Relaxed structures: ZrTe

In ZrTe, a fraction x of the Te atoms was replaced by Se. Every composition used one cell of 12 atoms with 6 of these sites, and the atoms and the lattice relaxed.

ZrTe (P63/mmc), relaxed in BEEF-vdW (VASP):
{"group": "P6_3/mmc", "cell": {"a": 3.747, "c": 7.984}, "sites": [["Te", "2d", "1/3", "2/3", 0.75], ["Zr", "2a", 0, 0, 0]]}

ZrTe (P63/mmc), relaxed in r2SCAN+SOC (our DFT code):
{"group": "P6_3/mmc", "cell": {"a": 3.759, "c": 7.886}, "sites": [["Te", "2d", "1/3", "2/3", 0.75], ["Zr", "2a", 0, 0, 0]]}

ZrTe (P63/mmc), relaxed in HISS+SOC (our DFT code):
{"group": "P6_3/mmc", "cell": {"a": 3.711, "c": 7.871}, "sites": [["Te", "2d", "1/3", "2/3", 0.75], ["Zr", "2a", 0, 0, 0]]}

ZrTe (P63/mmc), relaxed in LDA (SIESTA):
{"group": "P6_3/mmc", "cell": {"a": 3.681, "c": 7.84}, "sites": [["Te", "2c", "1/3", "2/3", 0.25], ["Zr", "2a", 0, 0, 0]]}

Zr3Te2Se (Cmcm), relaxed in PBEsol (our DFT code):
{"group": "Cmcm", "cell": {"a": 10.897, "b": 6.286, "c": 7.682}, "sites": [["Se", "4c", 0, 0.3291, 0.75], ["Te", "8g", 0.1703, 0.1631, 0.25], ["Zr", "4a", 0, 0, 0], ["Zr", "8e", 0.1536, 0.5, 0]]}

Zr3Te2Se (Cmcm), relaxed in BEEF-vdW (VASP):
{"group": "Cmcm", "cell": {"a": 11.077, "b": 6.394, "c": 7.8}, "sites": [["Se", "4c", 0, 0.3292, 0.75], ["Te", "8g", 0.1702, 0.1633, 0.25], ["Zr", "4a", 0, 0, 0], ["Zr", "8e", 0.1529, 0.5, 0]]}

Zr3Te2Se (Cmcm), relaxed in HISS+SOC (our DFT code):
{"group": "Cmcm", "cell": {"a": 10.978, "b": 6.332, "c": 7.683}, "sites": [["Se", "4c", 0, 0.3295, 0.75], ["Te", "8g", 0.1702, 0.1632, 0.25], ["Zr", "4a", 0, 0, 0], ["Zr", "8e", 0.1517, 0.5, 0]]}

Zr2TeSe (Amm2), relaxed in PBEsol (our DFT code):
{"group": "Amm2", "cell": {"a": 7.605, "b": 10.785, "c": 6.221}, "sites": [["Se", "2b", 0.5, 0, 0.6624], ["Se", "4d", 0, 0.1692, 0.8362], ["Te", "2a", 0, 0, 0.3256], ["Te", "4e", 0.5, 0.1632, 0.1702], ["Zr", "4c", 0.2447, 0, 0.9745], ["Zr", "8f", 0.2445, 0.1671, 0.5126]]}

Zr2TeSe (Amm2), relaxed in BEEF-vdW (VASP):
{"group": "Amm2", "cell": {"a": 7.729, "b": 10.968, "c": 6.321}, "sites": [["Se", "2a", 0, 0, 0.3374], ["Se", "4e", 0.5, 0.1691, 0.1639], ["Te", "2b", 0.5, 0, 0.6741], ["Te", "4d", 0, 0.1633, 0.8301], ["Zr", "4c", 0.2551, 0, 0.0265], ["Zr", "8f", 0.2551, 0.1668, 0.4869]]}

Zr2TeSe (Amm2), relaxed in r2SCAN+SOC (our DFT code):
{"group": "Amm2", "cell": {"a": 7.632, "b": 11.006, "c": 6.325}, "sites": [["Se", "2b", 0.5, 0, 0.662], ["Se", "4d", 0, 0.1695, 0.837], ["Te", "2a", 0, 0, 0.3254], ["Te", "4e", 0.5, 0.1631, 0.1695], ["Zr", "4c", 0.2445, 0, 0.9698], ["Zr", "8f", 0.2449, 0.166, 0.515]]}

Zr2TeSe (Amm2), relaxed in HISS+SOC (our DFT code):
{"group": "Amm2", "cell": {"a": 7.614, "b": 10.862, "c": 6.258}, "sites": [["Se", "2a", 0, 0, 0.337], ["Se", "4e", 0.5, 0.1691, 0.1638], ["Te", "2b", 0.5, 0, 0.6743], ["Te", "4d", 0, 0.1634, 0.8303], ["Zr", "4c", 0.2552, 0, 0.0276], ["Zr", "8f", 0.255, 0.1662, 0.4863]]}

Zr2TeSe (Amm2), relaxed in HSE06 (our DFT code):
{"group": "Amm2", "cell": {"a": 7.627, "b": 10.871, "c": 6.261}, "sites": [["Se", "2a", 0, 0, 0.3372], ["Se", "4e", 0.5, 0.1691, 0.1638], ["Te", "2b", 0.5, 0, 0.6742], ["Te", "4d", 0, 0.1633, 0.8302], ["Zr", "4c", 0.2553, 0, 0.0268], ["Zr", "8f", 0.2552, 0.1665, 0.4868]]}

Zr2TeSe (Amm2), relaxed in LDA (SIESTA):
{"group": "Amm2", "cell": {"a": 7.601, "b": 10.763, "c": 6.201}, "sites": [["Se", "2a", 0, 0, 0.3379], ["Se", "4e", 0.5, 0.1694, 0.1635], ["Te", "2b", 0.5, 0, 0.6741], ["Te", "4d", 0, 0.1633, 0.8302], ["Zr", "4c", 0.2551, 0, 0.0258], ["Zr", "8f", 0.2552, 0.1669, 0.4872]]}

Zr6TeSe5 (P-62m), relaxed in PBEsol (our DFT code):
{"group": "P-62m", "cell": {"a": 6.085, "c": 7.46}, "sites": [["Se", "2d", "1/3", "2/3", 0.5], ["Se", "3f", 0, 0.6725, 0], ["Te", "1b", 0, 0, 0.5], ["Zr", "6i", 0, 0.3451, 0.2448]]}

Zr6TeSe5 (P-62m), relaxed in BEEF-vdW (VASP):
{"group": "P-62m", "cell": {"a": 6.181, "c": 7.589}, "sites": [["Se", "2c", "1/3", "2/3", 0], ["Se", "3g", 0, 0.3279, 0.5], ["Te", "1a", 0, 0, 0], ["Zr", "6i", 0, 0.6547, 0.2549]]}

Zr6TeSe5 (P-62m), relaxed in HISS+SOC (our DFT code):
{"group": "P-62m", "cell": {"a": 6.118, "c": 7.474}, "sites": [["Se", "2c", "1/3", "2/3", 0], ["Se", "3g", 0, 0.3281, 0.5], ["Te", "1a", 0, 0, 0], ["Zr", "6i", 0, 0.6546, 0.255]]}

ZrSe (P63/mmc), relaxed in r2SCAN (our DFT code):
{"group": "P6_3/mmc", "cell": {"a": 3.523, "c": 7.433}, "sites": [["Se", "2c", "1/3", "2/3", 0.25], ["Zr", "2a", 0, 0, 0]]}

ZrSe (P63/mmc), relaxed in BEEF-vdW (VASP):
{"group": "P6_3/mmc", "cell": {"a": 3.526, "c": 7.511}, "sites": [["Se", "2d", "1/3", "2/3", 0.75], ["Zr", "2a", 0, 0, 0]]}

ZrSe (P63/mmc), relaxed in r2SCAN+SOC (our DFT code):
{"group": "P6_3/mmc", "cell": {"a": 3.524, "c": 7.432}, "sites": [["Se", "2c", "1/3", "2/3", 0.25], ["Zr", "2a", 0, 0, 0]]}

ZrSe (P63/mmc), relaxed in HISS+SOC (our DFT code):
{"group": "P6_3/mmc", "cell": {"a": 3.49, "c": 7.395}, "sites": [["Se", "2c", "1/3", "2/3", 0.25], ["Zr", "2a", 0, 0, 0]]}

ZrSe (P63/mmc), relaxed in LDA (SIESTA):
{"group": "P6_3/mmc", "cell": {"a": 3.461, "c": 7.398}, "sites": [["Se", "2d", "1/3", "2/3", 0.75], ["Zr", "2a", 0, 0, 0]]}
